Relaxed structures: HfAl3

In HfAl3, every Hf atom was replaced by Ti, Y or Zr. Each began in the structure of HfAl3, and the atoms and the lattice relaxed within its symmetry.

HfAl3 (Pm-3m), relaxed in PBE (ABINIT):
{"group": "Pm-3m", "cell": {"a": 4.09}, "sites": [["Al", "3c", 0, 0.5, 0.5], ["Hf", "1a", 0, 0, 0]]}

YAl3 (Pm-3m), relaxed in PBEsol (GPAW):
{"group": "Pm-3m", "cell": {"a": 4.222}, "sites": [["Al", "3c", 0, 0.5, 0.5], ["Y", "1a", 0, 0, 0]]}

TiAl3 (Pm-3m), held on the lattice of HfAl3, relaxed in PBEsol (GPAW):
{"group": "Pm-3m", "cell": {"a": 4.062}, "sites": [["Al", "3c", 0, 0.5, 0.5], ["Ti", "1a", 0, 0, 0]]}

TiAl3 (Pm-3m), held on the lattice of HfAl3, relaxed in r2SCAN (VASP):
{"group": "Pm-3m", "cell": {"a": 4.059}, "sites": [["Al", "3c", 0, 0.5, 0.5], ["Ti", "1a", 0, 0, 0]]}
